Crystal record: SrGeS2 (R-3m)

SrGeS2 was built from SrPbS2 (R-3m) by replacing Pb by Ge.

How was it computed?
VASP relaxed the cell in r2SCAN, with PBE PAW potentials (S, Ge_d, Sr_sv), a 500 eV cutoff, Gaussian smearing of 0.02 eV. That geometry also served for the hybrid HSE06 (VASP). A copy was also relaxed with PBEsol (Quantum ESPRESSO) and the machine-learned potential PET-OMat-S.

Computing times, on virtual CPUs of a shared Intel Xeon server
Method | k-points | One run
r2SCAN (VASP) | 9×9×9 | not given
PBEsol (Quantum ESPRESSO) | 9×9×9 | not given
GLLB-SC (GPAW) | 9×9×9 | 2.5 min on 2 CPUs
TASK (GPAW) | 9×9×9 | 5.1 min on 2 CPUs
HSE06 (VASP) | 5×5×5 | not given
DSH (VASP) | 5×5×5 | not given
PET-OMat-S | n/a | under 1 s on 1 CPU
One run is the wall time to compute the 4-atom cell from scratch, at fixed geometry with those k-points, plus any analysis of its bands, orbitals and charges, which differs between methods. One run of DSH (VASP) leaves out the run for its permittivity.

A machine-learned potential finds that this structure, once disturbed, distorts and gains at least 67 meV per atom. The formation energy's elemental references include the S8 molecule.

Where are the atoms?
The crystal is trigonal (R-3m). Its primitive cell in POSCAR format:
SrGeS2
1.0
-4.0799 0 0
2.0399 -3.5333 0
2.0399 1.1778 6.6406
S Sr Ge
2 1 1
Direct
0.4857 0.2428 0.7285
0.5143 0.7572 0.2715
0 0 0
0 0.5 0.5

Sr has 6 S at 2.97 Å; Ge has 6 S at 2.80 Å.

What does the calculation predict?
Band gap (eV): r2SCAN gives 1.92, HSE06 gives 2.35, PBEsol gives 1.57
Formation energy (eV/atom): r2SCAN gives −1.214, PBEsol gives −1.158, PET-OMat-S gives −1.107
Volume per atom (Å³): r2SCAN gives 23.93, PBEsol gives 23.07, PET-OMat-S gives 24.23
Bulk modulus (GPa): PBEsol gives 61, PET-OMat-S gives 55
Harmonic-mean electron mass (m_e): r2SCAN gives 0.304, PBEsol gives 0.275
Harmonic-mean hole mass (m_e): PBEsol gives 0.49

In r2SCAN the gap is direct; the valence edge is mainly S p and Ge s; the conduction edge is mainly Ge p and S s.

What is known of its stability?
At 0 K, PBEsol finds no imaginary vibration at the zone centre, though PET-OMat-S finds it unstable, with imaginary vibration at the zone centre (down to 41i cm⁻¹).